Relaxed structures: Al4ZrC4

A uniaxial stress strained Al4ZrC4 along [1-100]. Positive strain is tensile. Indices refer to the conventional cell of the ordered crystal (P-3m1). The atoms and the rest of the lattice relaxed, so that the only stress is the imposed one.

Al4ZrC4 (P-3m1), -2% uniaxial strain along [1-100], relaxed in r2SCAN:
{"group": "C2/m", "cell": {"a": 5.669, "b": 3.361, "c": 22.052, "beta": 90.07}, "sites": [["Al", "4i", 0.0006, 0, 0.1664], ["Al", "4i", 0.0039, 0, 0.3519], ["Al", "4i", 0.165, 0.5, 0.2687], ["Al", "4i", 0.1688, 0.5, 0.4548], ["C", "2a", 0, 0, 0], ["C", "2c", 0, 0, 0.5], ["C", "4i", 0.0025, 0, 0.2543], ["C", "4i", 0.1664, 0.5, 0.3679], ["C", "4i", 0.1674, 0.5, 0.1256], ["Zr", "4i", 0.1656, 0.5, 0.9382]]}

Al4ZrC4 (P-3m1), -1% uniaxial strain along [1-100], relaxed in r2SCAN:
{"group": "C2/m", "cell": {"a": 5.727, "b": 3.351, "c": 22.021, "beta": 90.05}, "sites": [["Al", "4i", 0.0002, 0, 0.1663], ["Al", "4i", 0.002, 0, 0.3519], ["Al", "4i", 0.1658, 0.5, 0.2686], ["Al", "4i", 0.1678, 0.5, 0.4548], ["C", "2a", 0, 0, 0], ["C", "2c", 0, 0, 0.5], ["C", "4i", 0.0012, 0, 0.2542], ["C", "4i", 0.1666, 0.5, 0.3678], ["C", "4i", 0.167, 0.5, 0.1255], ["Zr", "4i", 0.1661, 0.5, 0.9382]]}

Al4ZrC4 (P-3m1), +1% uniaxial strain along [1-100], relaxed in r2SCAN:
{"group": "C2/m", "cell": {"a": 5.843, "b": 3.33, "c": 21.965, "beta": 90.07}, "sites": [["Al", "4i", 0.0001, 0, 0.8338], ["Al", "4i", 0.002, 0, 0.3519], ["Al", "4i", 0.1653, 0.5, 0.5452], ["Al", "4i", 0.1675, 0.5, 0.7314], ["C", "2a", 0, 0, 0], ["C", "2c", 0, 0, 0.5], ["C", "4i", 0.0011, 0, 0.2543], ["C", "4i", 0.1664, 0.5, 0.8747], ["C", "4i", 0.1666, 0.5, 0.6324], ["Zr", "4i", 0.1671, 0.5, 0.0618]]}

Al4ZrC4 (P-3m1), +1% uniaxial strain along [1-100], relaxed in PBE:
{"group": "C2/m", "cell": {"a": 5.865, "b": 3.342, "c": 22.058, "beta": 90.06}, "sites": [["Al", "4i", 0.0001, 0, 0.165], ["Al", "4i", 0.0021, 0, 0.3516], ["Al", "4i", 0.1653, 0.5, 0.5454], ["Al", "4i", 0.1675, 0.5, 0.7326], ["C", "2a", 0, 0, 0], ["C", "2c", 0, 0, 0.5], ["C", "4i", 0.0011, 0, 0.2534], ["C", "4i", 0.1664, 0.5, 0.8753], ["C", "4i", 0.1666, 0.5, 0.6328], ["Zr", "4i", 0.1672, 0.5, 0.0612]]}

Al4ZrC4 (P-3m1), +2% uniaxial strain along [1-100], relaxed in r2SCAN:
{"group": "C2/m", "cell": {"a": 5.901, "b": 3.32, "c": 21.939, "beta": 90.15}, "sites": [["Al", "4i", 0.0004, 0, 0.8339], ["Al", "4i", 0.0037, 0, 0.3518], ["Al", "4i", 0.1637, 0.5, 0.5452], ["Al", "4i", 0.1683, 0.5, 0.7314], ["C", "2a", 0, 0, 0], ["C", "2c", 0, 0, 0.5], ["C", "4i", 0.002, 0, 0.2543], ["C", "4i", 0.1662, 0.5, 0.8747], ["C", "4i", 0.1665, 0.5, 0.6326], ["Zr", "4i", 0.1676, 0.5, 0.0617]]}

Al4ZrC4 (P-3m1), +2% uniaxial strain along [1-100], relaxed in PBE:
{"group": "C2/m", "cell": {"a": 5.923, "b": 3.332, "c": 22.03, "beta": 90.14}, "sites": [["Al", "4i", 0.0001, 0, 0.8351], ["Al", "4i", 0.004, 0, 0.3515], ["Al", "4i", 0.1637, 0.5, 0.5454], ["Al", "4i", 0.1683, 0.5, 0.7326], ["C", "2a", 0, 0, 0], ["C", "2c", 0, 0, 0.5], ["C", "4i", 0.0022, 0, 0.2535], ["C", "4i", 0.1662, 0.5, 0.8754], ["C", "4i", 0.1665, 0.5, 0.633], ["Zr", "4i", 0.1676, 0.5, 0.0612]]}

Al4ZrC4 (P-3m1), +2% uniaxial strain along [1-100], other dimensions held, relaxed in r2SCAN:
{"group": "C2/m", "cell": {"a": 5.901, "b": 3.34, "c": 21.992, "beta": 90.0}, "sites": [["Al", "4i", 0.0008, 0, 0.166], ["Al", "4i", 0.0026, 0, 0.6482], ["Al", "4i", 0.1643, 0.5, 0.4547], ["Al", "4i", 0.168, 0.5, 0.2685], ["C", "2a", 0, 0, 0], ["C", "2c", 0, 0, 0.5], ["C", "4i", 0.0015, 0, 0.7458], ["C", "4i", 0.1667, 0.5, 0.1251], ["C", "4i", 0.1669, 0.5, 0.3674], ["Zr", "4i", 0.1672, 0.5, 0.9383]]}

Al4ZrC4 (P-3m1), +2% uniaxial strain along [1-100], other dimensions held, relaxed in PBE:
{"group": "C2/m", "cell": {"a": 5.923, "b": 3.353, "c": 22.087, "beta": 90.0}, "sites": [["Al", "4i", 0.0006, 0, 0.1649], ["Al", "4i", 0.0027, 0, 0.6485], ["Al", "4i", 0.1644, 0.5, 0.4546], ["Al", "4i", 0.168, 0.5, 0.2673], ["C", "2a", 0, 0, 0], ["C", "2c", 0, 0, 0.5], ["C", "4i", 0.0016, 0, 0.7466], ["C", "4i", 0.1667, 0.5, 0.1245], ["C", "4i", 0.1669, 0.5, 0.367], ["Zr", "4i", 0.1672, 0.5, 0.9388]]}
